Relaxed structures: Ta2WReS8

One point defect at a time was put into Ta2WReS8: S vacancy (next to 2 Ta and 1 W); Ta vacancy (site 2 of 2). The perfect cell has 24 atoms. Its lattice was held, and the atoms relaxed.

A neutral S vacancy (next to 2 Ta and 1 W) in Ta2WReS8 (Pmm2), 24-atom cell, relaxed in PBE+D3(BJ) (GPAW):
23
Lattice="0 -6.4115 0 5.5598 3.2058 0 0 0 12.002" pbc="T T T"
W 0.937 -4.809 0.006
W 0.825 -1.603 0.002
S 1.852 -3.17 1.536
S 4.619 -1.603 1.546
S 1.852 -0.036 1.536
S 4.646 1.603 1.674
S 0.884 -4.809 4.415
S 3.744 -3.203 4.449
S 0.889 -1.603 4.414
S 3.744 -0.003 4.449
Ta 1.857 -3.206 5.998
Re 4.646 -1.603 5.999
Ta 1.857 0 5.998
Re 4.646 1.603 5.99
S 3.747 -3.211 7.544
S 3.747 0.006 7.544
S 0.885 -4.809 7.584
S 0.878 -1.603 7.582
S 4.659 -1.603 10.441
S 1.809 -3.178 10.46
S 1.809 -0.027 10.46
Ta 3.772 -3.297 11.988
Ta 3.772 0.091 11.988

A neutral Ta vacancy (site 2 of 2) in Ta2WReS8 (Pmm2), 24-atom cell, relaxed in PBE+D3(BJ) (GPAW):
{"group": "Amm2", "cell": {"a": 12.002, "b": 6.412, "c": 11.12}, "sites": [["Re", "4e", 0.5, 0.248, 0.415], ["S", "4c", 0.1301, 0, 0.6651], ["S", "4c", 0.1303, 0, 0.1654], ["S", "4c", 0.3723, 0, 0.8365], ["S", "4c", 0.3754, 0, 0.338], ["S", "8f", 0.1322, 0.2499, 0.9195], ["S", "8f", 0.3731, 0.2427, 0.0792], ["Ta", "2a", 0, 0, 0.3348], ["Ta", "2a", 0, 0, 0.8356], ["Ta", "2b", 0.5, 0, 0.6607], ["W", "4d", 0, 0.2497, 0.0832]]}
